Relaxed structures: GaN

In strained GaN, one N atom in 16 was replaced by C or O. All runs used one cell of 32 atoms, in which the atoms and the lattice normal to the strained plane relaxed.

GaN (Cmc21), under +1.5% of biaxial strain in the (11-20) plane, relaxed in PBE (Quantum ESPRESSO):
{"group": "Cmc2_1", "cell": {"a": 3.191, "b": 5.656, "c": 5.32}, "sites": [["Ga", "4a", 0, 0.3339, 0.9999], ["N", "4a", 0, 0.3354, 0.3751]]}

C substituting for N in GaN (Cmc21), under +1.5% of biaxial strain in the (11-20) plane, 1 in 16, spin-polarized, relaxed in PBE (Quantum ESPRESSO):
32
Lattice="-5.3202 5.6564 0 -5.3202 -5.6564 0 5.3202 0 6.3875" pbc="T T T"
Ga -5.337 -1.904 0.013
Ga -2.662 1.882 0.006
Ga -5.313 3.767 0.001
Ga -7.968 -0.931 1.597
C -4.646 -0.921 1.597
Ga -2.669 -0.935 1.597
Ga -5.329 0.929 1.597
N -1.965 0.944 1.597
Ga 0.013 0.944 1.597
N -7.339 0.953 1.597
N -4.645 4.729 1.597
Ga -2.664 -3.757 3.198
Ga -5.337 -1.904 3.18
N -1.969 -1.898 3.201
Ga 0.007 -1.889 3.193
N -4.655 1.912 3.197
Ga -2.662 1.882 3.187
N 0.664 1.882 3.212
N -2.015 3.753 3.205
N -1.997 -4.727 4.79
N -4.654 -0.931 4.786
Ga -2.662 -0.94 4.781
N 0.666 -0.931 4.795
Ga 2.659 -0.94 4.801
Ga -5.325 0.933 4.776
N -1.997 0.93 4.791
Ga -0.004 0.933 4.805
N 0.664 -3.774 6.369
N -2.015 -1.903 6.376
N 3.351 -1.898 6.38
Ga -2.664 1.899 6.383
N 0.665 1.912 6.384

O substituting for N in GaN (Cmc21), under +1.5% of biaxial strain in the (11-20) plane, 1 in 16, relaxed in PBE (Quantum ESPRESSO):
32
Lattice="-5.3202 5.6564 0 -5.3202 -5.6564 0 5.3202 0 6.4267" pbc="T T T"
N -4.656 -3.764 0.001
N -7.32 -1.893 0.002
Ga -7.979 -0.94 1.607
O -4.654 -0.938 1.607
Ga -2.572 -0.943 1.607
N -7.318 0.933 1.607
N -2.001 0.935 1.607
Ga 0.005 0.944 1.607
Ga -5.347 1.014 1.607
N -4.655 4.726 1.607
Ga -2.661 -3.77 3.218
N -1.996 -1.895 3.217
Ga 0.012 -1.882 3.215
N -4.655 1.89 3.215
Ga -2.661 1.883 3.215
N 0.665 1.892 3.213
N -2 3.763 3.211
Ga -5.347 -1.927 3.269
N -1.999 -4.72 4.821
N -4.654 -0.932 4.808
Ga -2.659 -0.933 4.818
N 0.667 -0.932 4.832
Ga 2.662 -0.933 4.822
Ga -5.327 0.936 4.816
N -1.999 0.936 4.82
Ga -0.006 0.936 4.824
Ga -0.027 -1.927 6.371
N 3.324 -1.895 6.423
Ga -2.661 1.887 6.422
N 0.665 1.89 6.425
Ga 2.659 1.883 6.425
Ga 0.012 3.775 6.425
